Relaxed structures: Cd5ZnTe6

Biaxial strain was applied to Cd5ZnTe6 in the (11-20) plane. Positive strain is tensile. The atoms and the rest of the lattice relaxed, so that the only stress is the imposed one.

Cd5ZnTe6 (P3m1), +0.75% biaxial strain in the (11-20) plane, relaxed in LDA (VASP):
{"group": "Cm", "cell": {"a": 7.817, "b": 4.446, "c": 22.343, "beta": 90.0}, "sites": [["Cd", "2a", 0.3336, 0, 0.0048], ["Cd", "2a", 0.3337, 0, 0.6658], ["Cd", "2a", 0.3337, 0, 0.3265], ["Cd", "2a", 0.4999, 0.5, 0.4963], ["Cd", "2a", 0.4999, 0.5, 0.8353], ["Te", "2a", 0.0024, 0, 0.0497], ["Te", "2a", 0.0025, 0, 0.7106], ["Te", "2a", 0.0025, 0, 0.3715], ["Te", "2a", 0.3309, 0, 0.2014], ["Te", "2a", 0.3311, 0, 0.541], ["Te", "2a", 0.3311, 0, 0.8801], ["Zn", "2a", 0.4986, 0.5, 0.1671]]}

Cd5ZnTe6 (P3m1), +1.5% biaxial strain in the (11-20) plane, relaxed in LDA (VASP):
{"group": "Cm", "cell": {"a": 7.875, "b": 4.415, "c": 22.509, "beta": 90.0}, "sites": [["Cd", "2a", 0.3335, 0, 0.0046], ["Cd", "2a", 0.3338, 0, 0.6656], ["Cd", "2a", 0.3339, 0, 0.3263], ["Cd", "2a", 0.4999, 0.5, 0.496], ["Cd", "2a", 0.5, 0.5, 0.8351], ["Te", "2a", 0.0043, 0, 0.0498], ["Te", "2a", 0.0046, 0, 0.7108], ["Te", "2a", 0.0047, 0, 0.3717], ["Te", "2a", 0.3291, 0, 0.5413], ["Te", "2a", 0.3291, 0, 0.8803], ["Te", "2a", 0.3292, 0, 0.2016], ["Zn", "2a", 0.498, 0.5, 0.1669]]}

Cd5ZnTe6 (P3m1), +2.25% biaxial strain in the (11-20) plane, relaxed in LDA (VASP):
{"group": "Cm", "cell": {"a": 7.933, "b": 4.385, "c": 22.675, "beta": 90.0}, "sites": [["Cd", "2a", 0.0002, 0, 0.4959], ["Cd", "2a", 0.3332, 0, 0.0044], ["Cd", "2a", 0.3335, 0, 0.6654], ["Cd", "2a", 0.334, 0, 0.3261], ["Cd", "2a", 0.4999, 0.5, 0.8349], ["Te", "2a", 0.0059, 0, 0.05], ["Te", "2a", 0.0062, 0, 0.711], ["Te", "2a", 0.0067, 0, 0.3719], ["Te", "2a", 0.3272, 0, 0.8805], ["Te", "2a", 0.3275, 0, 0.5415], ["Te", "2a", 0.328, 0, 0.2018], ["Zn", "2a", 0.4977, 0.5, 0.1666]]}

Cd5ZnTe6 (P3m1), +2.25% biaxial strain in the (11-20) plane, other dimensions held, relaxed in LDA (VASP):
{"group": "Cm", "cell": {"a": 7.933, "b": 4.479, "c": 22.675, "beta": 90.0}, "sites": [["Cd", "2a", 0, 0, 0.4963], ["Cd", "2a", 0.3333, 0, 0.0047], ["Cd", "2a", 0.3334, 0, 0.6659], ["Cd", "2a", 0.3339, 0, 0.3267], ["Cd", "2a", 0.4997, 0.5, 0.8353], ["Te", "2a", 0.003, 0, 0.0495], ["Te", "2a", 0.0031, 0, 0.7106], ["Te", "2a", 0.0036, 0, 0.3717], ["Te", "2a", 0.3301, 0, 0.88], ["Te", "2a", 0.3303, 0, 0.5411], ["Te", "2a", 0.3308, 0, 0.2017], ["Zn", "2a", 0.4987, 0.5, 0.1666]]}
